Relaxed structures: CrSi2

In CrSi2, one Si atom in 18 was replaced by Nb or Re. All runs used one cell of 27 atoms, in which the atoms and the lattice relaxed.

Nb substituting for Si in CrSi2 (P6222), 1 in 18, relaxed in r2SCAN:
27
Lattice="0 -7.6206 0 6.6221 -3.8103 0.0236 -2.1847 3.8103 6.3825" pbc="T T T"
Cr 2.259 -7.64 0.007
Nb 0 -6.233 0
Si 2.27 -5.054 0.044
Cr 4.363 -3.83 0.016
Cr 0 -3.732 0
Si 2.2 -2.538 0.012
Si 0 -1.261 0
Si 5.548 -8.32 2.126
Si 3.356 -7.024 2.148
Cr 5.538 -5.737 2.145
Si 1.122 -3.153 2.144
Si 1.092 -0.616 2.11
Cr 1.135 -5.725 2.219
Si 3.304 -4.433 2.15
Si 5.485 -3.218 2.219
Cr 3.308 -1.895 2.151
Cr 3.303 -5.725 4.187
Si -1.048 -3.218 4.187
Si 1.133 -4.433 4.256
Si 3.316 -3.153 4.262
Cr 1.13 -1.895 4.255
Si -1.11 -0.7 4.28
Si 3.345 -0.616 4.296
Si 1.081 0.597 4.258
Cr -1.101 1.884 4.261
Si 2.168 -5.054 6.362
Si 2.237 -2.538 6.394

Nb substituting for Si in CrSi2 (P6222), 1 in 18, relaxed in PBEsol:
27
Lattice="0 -7.6177 0 6.622 -3.8089 0.0234 -2.1848 3.8089 6.3746" pbc="T T T"
Nb 0 -6.23 0
Si 2.265 -5.059 0.041
Cr 4.363 -3.826 0.018
Cr 0 -3.73 0
Si 2.199 -2.537 0.011
Si 0 -1.258 0
Si 5.548 -8.315 2.124
Si 3.351 -7.018 2.145
Cr 5.537 -5.737 2.143
Si 3.303 -4.434 2.146
Si 1.119 -3.152 2.141
Cr 3.305 -1.893 2.148
Si 1.095 -0.615 2.109
Cr 1.133 -5.722 2.213
Si 5.484 -3.215 2.206
Cr 3.304 -5.722 4.185
Si -1.047 -3.215 4.192
Si 1.134 -4.434 4.252
Si 3.318 -3.152 4.257
Cr 1.132 -1.893 4.251
Si -1.111 -0.698 4.274
Si 3.343 -0.615 4.289
Si 1.086 0.6 4.253
Cr -1.1 1.881 4.255
Si 2.173 -5.059 6.358
Cr 0.074 -3.826 6.38
Si 2.238 -2.537 6.387

Nb substituting for Si in CrSi2 (P6222), 1 in 18, relaxed in HSE06:
27
Lattice="0 -7.5964 0 6.5927 -3.7982 0.023 -2.1754 3.7982 6.3552" pbc="T T T"
Cr 2.244 -7.616 0.008
Nb 0 -6.194 0
Si 2.265 -5.036 0.041
Cr 4.349 -3.818 0.015
Cr 0 -3.725 0
Si 2.188 -2.529 0.014
Si 0 -1.238 0
Si 5.523 -8.296 2.122
Si 3.344 -7.002 2.136
Cr 5.515 -5.717 2.136
Si 3.291 -4.42 2.144
Si 1.117 -3.142 2.136
Cr 3.294 -1.891 2.14
Si 1.091 -0.62 2.103
Cr 1.123 -5.712 2.209
Si 5.47 -3.211 2.208
Cr 3.294 -5.712 4.169
Si 1.126 -4.42 4.234
Si -1.053 -3.211 4.17
Si 3.301 -3.142 4.242
Cr 1.123 -1.891 4.238
Si 1.074 0.594 4.242
Cr -1.098 1.879 4.243
Si -1.106 -0.7 4.257
Si 3.326 -0.62 4.275
Si 2.152 -5.036 6.337
Si 2.229 -2.529 6.364

Re substituting for Si in CrSi2 (P6222), 1 in 18, relaxed in r2SCAN:
27
Lattice="0 -7.615 0 6.6341 -3.8075 0.032 -2.1803 3.8075 6.3172" pbc="T T T"
Si 4.368 -8.937 0.041
Cr 2.279 -7.668 0.043
Re 0 -6.078 0
Cr 0 -3.69 0
Si 2.189 -2.55 0.023
Si 0 -1.104 0
Si 5.558 -8.292 2.146
Si 3.366 -7.023 2.129
Cr 5.542 -5.733 2.134
Si 3.317 -4.442 2.101
Si 1.125 -3.164 2.137
Si 5.519 -3.198 2.096
Cr 3.327 -1.919 2.143
Si 1.118 -0.646 2.1
Cr 1.156 -5.72 2.177
Cr 3.297 -5.72 4.172
Si 1.137 -4.442 4.249
Si 3.329 -3.164 4.212
Cr 1.127 -1.919 4.206
Si -1.105 -0.677 4.204
Si 3.336 -0.646 4.249
Si 1.088 0.592 4.221
Cr -1.088 1.882 4.215
Si -1.065 -3.198 4.253
Si 2.264 -2.55 6.326
Si 0.086 -1.322 6.308
Cr 2.174 -0.053 6.306

Re substituting for Si in CrSi2 (P6222), 1 in 18, relaxed in PBEsol:
27
Lattice="0 -7.6174 0 6.6289 -3.8087 0.0369 -2.174 3.8087 6.3116" pbc="T T T"
Si 4.376 -8.929 0.034
Re 0 -6.118 0
Cr 0 -3.695 0
Si 2.189 -2.547 0.024
Si 0 -1.118 0
Cr 2.27 -7.666 0.051
Si 5.558 -8.296 2.144
Si 3.362 -7.02 2.134
Cr 5.538 -5.738 2.137
Si 3.317 -4.44 2.103
Si 1.122 -3.167 2.134
Si 5.52 -3.2 2.102
Cr 3.329 -1.916 2.142
Si 1.118 -0.646 2.1
Cr 1.156 -5.716 2.179
Cr 3.299 -5.716 4.17
Si 1.138 -4.44 4.246
Si -1.066 -3.2 4.247
Si 3.333 -3.167 4.214
Cr 1.126 -1.916 4.207
Si -1.103 -0.679 4.204
Si 3.337 -0.646 4.248
Si 1.093 0.597 4.215
Cr -1.083 1.88 4.211
Si 2.266 -2.547 6.325
Si 0.079 -1.312 6.314
Cr 2.184 -0.049 6.298
